Relaxed structures: RuSnSe

Films of RuSnSe were cut with (001), (010) or (100) faces. Each has the bulk's composition, and bare surfaces. Indices refer to the conventional cell of the ordered crystal (P21/c). The in-plane lattice was held at the bulk's, and all atoms relaxed.

RuSnSe (P21/c), relaxed in PBEsol:
{"group": "P2_1/c", "cell": {"a": 6.431, "b": 6.294, "c": 6.426, "beta": 113.57}, "sites": [["Ru", "4e", 0.3019, 0.0097, 0.812], ["Se", "4e", 0.3466, 0.1342, 0.1809], ["Sn", "4e", 0.1325, 0.6424, 0.877]]}

The (001) surface of RuSnSe (P21/c), 8.8 Å film, relaxed in r2SCAN:
18
Lattice="6.4691 0 0 0 6.3302 0 0 0 20.3934" pbc="T T F"
Se 5.458 3.962 6.666
Sn 2.091 5.319 7.031
Ru 3.285 3.126 7.424
Sn 0.833 2.208 7.69
Ru 6.222 6.165 7.707
Se 4.02 0.848 7.914
Sn 3.939 4.18 9.626
Se 0.68 5.585 9.798
Ru 4.91 0.149 10.144
Ru 1.517 3.314 10.25
Se 5.747 2.42 10.595
Sn 2.488 1.015 10.768
Se 2.407 4.013 12.479
Ru 0.205 3 12.687
Sn 5.594 5.373 12.703
Ru 3.142 6.291 12.97
Sn 4.336 2.154 13.362
Se 0.97 0.797 13.727

The (001) surface of RuSnSe (P21/c), 8.8 Å film, relaxed in PBEsol:
18
Lattice="6.4319 0 0 0 6.2931 0 0 0 20.3934" pbc="T T F"
Se 5.375 3.965 6.7
Sn 2.032 5.282 7.076
Ru 3.248 3.099 7.467
Sn 0.796 2.177 7.685
Ru 6.123 6.103 7.752
Se 3.962 0.85 7.963
Sn 3.929 4.172 9.645
Se 0.663 5.544 9.814
Ru 4.888 0.164 10.191
Ru 1.502 3.311 10.202
Se 5.728 2.397 10.579
Sn 2.461 1.026 10.749
Se 2.428 3.997 12.43
Ru 0.267 2.956 12.642
Sn 5.594 5.324 12.709
Ru 3.142 6.246 12.927
Sn 4.359 2.135 13.317
Se 1.015 0.818 13.693

The (010) surface of RuSnSe (P21/c), 9.4 Å film, relaxed in r2SCAN:
18
Lattice="6.4671 0.0288 0 -2.5463 5.947 0 0 0 21.093" pbc="T T F"
Se 0.45 3.966 6.406
Sn 5.416 0.788 6.938
Ru 2.607 4.252 7.396
Ru 1.146 1.943 7.557
Sn -1.321 5.142 8.193
Se 3.425 2.207 8.28
Sn 1.768 5.145 9.68
Se 0.291 2.083 9.754
Ru 4.466 1.788 10.478
Ru -0.545 4.188 10.615
Se 3.63 3.893 11.339
Sn 2.153 0.83 11.413
Se 0.495 3.769 12.813
Sn 5.242 0.834 12.9
Ru 2.775 4.033 13.536
Ru 1.313 1.724 13.697
Sn -1.495 5.188 14.155
Se 3.471 2.01 14.687

The (010) surface of RuSnSe (P21/c), 9.4 Å film, relaxed in PBEsol:
18
Lattice="6.426 -0.0084 0 -2.5641 5.8987 0 0 0 21.093" pbc="T T F"
Se 0.429 3.927 6.431
Sn 5.357 0.777 6.954
Ru 2.584 4.192 7.396
Ru 1.134 1.929 7.577
Sn -1.35 5.109 8.22
Se 3.394 2.167 8.304
Sn 1.73 5.079 9.668
Se 0.282 2.052 9.764
Ru 4.428 1.748 10.474
Ru -0.566 4.143 10.619
Se 3.58 3.839 11.329
Sn 2.132 0.812 11.425
Se 0.468 3.723 12.789
Sn 5.211 0.781 12.873
Ru 2.728 3.961 13.516
Ru 1.278 1.698 13.697
Sn -1.495 5.113 14.139
Se 3.433 1.963 14.662

The (100) surface of RuSnSe (P21/c), 11.8 Å film, relaxed in r2SCAN:
24
Lattice="6.3302 0 0 0 6.4671 0 0 0 23.2301" pbc="T T F"
Sn 2.181 1.204 6.884
Sn 0.985 4.438 6.884
Ru 6.236 2.199 7.442
Ru 3.259 5.433 7.442
Se 4.028 3.106 7.673
Se 5.467 6.34 7.673
Se 0.792 2.879 9.582
Se 2.374 6.113 9.582
Ru 0.093 0.578 9.794
Ru 3.072 3.811 9.794
Sn 4.096 1.469 10.849
Sn 5.4 4.703 10.849
Sn 0.931 0.443 12.382
Sn 2.235 3.676 12.382
Ru 3.258 1.334 13.436
Ru 6.237 4.568 13.436
Se 5.539 2.266 13.648
Se 3.957 5.5 13.648
Se 2.302 2.039 15.557
Se 0.863 5.273 15.557
Ru 0.094 2.946 15.788
Ru 3.071 6.18 15.788
Sn 5.346 0.707 16.347
Sn 4.15 3.941 16.347

The (100) surface of RuSnSe (P21/c), 11.8 Å film, relaxed in PBEsol:
24
Lattice="6.2931 0 0 0 6.426 0 0 0 23.2301" pbc="T T F"
Sn 2.162 1.179 6.934
Sn 0.984 4.392 6.934
Ru 6.186 2.167 7.505
Ru 3.253 5.38 7.505
Se 4.013 3.084 7.691
Se 5.427 6.297 7.691
Se 0.783 2.85 9.628
Se 2.363 6.063 9.628
Ru 0.108 0.554 9.797
Ru 3.039 3.767 9.797
Sn 4.087 1.464 10.846
Sn 5.352 4.677 10.846
Sn 0.941 0.436 12.384
Sn 2.206 3.649 12.384
Ru 3.254 1.346 13.433
Ru 6.185 4.559 13.433
Se 5.51 2.263 13.602
Se 3.93 5.476 13.602
Se 2.28 2.029 15.539
Se 0.866 5.242 15.539
Ru 0.107 2.945 15.725
Ru 3.04 6.158 15.725
Sn 5.309 0.721 16.296
Sn 4.131 3.934 16.296
